YNi2SiP (I4mm)

This crystal was modelled from YFe2SiP (I4mm) by replacing Fe by Ni.

Structure relaxed by r2SCAN in our DFT code. Also run on that structure: RPA@r2SCAN (VASP). Relaxed separately: the hybrid HSE06 (our DFT code) and PBEsol (our DFT code).

Computing times, on virtual CPUs of a shared AMD EPYC server
Method | k-points | One run
r2SCAN (our DFT code) | 10×10×10 | 61 s on 1 CPU
PBEsol (our DFT code) | 10×10×10 | 29 s on 1 CPU
r2SCAN+rVV10 (our DFT code) | 10×10×10 | 32 s on 1 CPU
TM (VASP) | 10×10×10 | not given
HSE06 (our DFT code) | 8×8×8 | 55 s on 4 CPUs
RPA@r2SCAN (VASP) | n/a | not given
PBEsol+DMFT (w2dynamics) | 12×12×12 | not given
One run is the wall time to compute the 5-atom cell from scratch, at fixed geometry with those k-points, plus any analysis of its bands, orbitals and charges, which differs between methods. The RPA's time for a cell covers about twenty starts of its program, on the primitive cell and several k-meshes, which count as one run. DMFT's k-points and times are for primitive cells, which can have fewer atoms, and one run covers its bands and all the iterations of its loop.

The properties listed below are for a state with no moment on Ni. The formation energy's elemental references include orthorhombic P. The RPA's numerical error is about 5 meV per atom in a crystal with a clear gap and 15 in one without, or at times three times that, so it doesn't resolve smaller differences. Its formation energies count from magnetic elements whose own energies can be 0.1 to 0.2 eV per atom off. HSE06 tends to make a metal's bands too wide and its moments too large, so a GGA is often nearer to measurement. The density of states is a broadened average over interpolated bands, and can be 20% or more from the value at the Fermi level itself.

The crystal is tetragonal (I4mm). Its primitive cell in extended XYZ format, in Å:
5
Lattice="-3.8878 0 0 0 3.8878 0 1.9439 -1.9439 -4.7282" pbc="T T T"
Si -1.944 1.944 -1.193
P 0 0 -3.567
Ni -1.944 0 -2.384
Ni 0 1.944 -2.384
Y -1.944 1.944 -4.722

Formation energy (eV/atom): r2SCAN gives −1.025, HSE06 gives −1.055, PBEsol gives −1.062, RPA@r2SCAN gives −0.952
Volume per atom (Å³): r2SCAN gives 14.29, HSE06 gives 14.22, PBEsol gives 14.03
Bulk modulus (GPa): PBEsol gives 159
Density of states at E_F (states/eV per atom): r2SCAN gives 0.41, HSE06 gives 0.30, PBEsol gives 0.43
Shear modulus (GPa): PBEsol gives 90
Debye temperature from elasticity (K): PBEsol gives 519

It has no band gap in r2SCAN, and the states at the Fermi level are mainly Ni d and Y d. It has none in HSE06 either. Dynamical mean-field theory (PBEsol+DMFT in w2dynamics; U = 8.5 eV and J = 0.93 eV on Ni d; a static U of 2 eV on P p) describes the paramagnet at 600 K. Such results depend on U and J, and some true Mott insulators stay metals. The paramagnet is a Fermi liquid. It has a mass enhancement of 1.2 and no large unscreened d moment.

At 0 K, r2SCAN finds no imaginary vibration at the zone centre.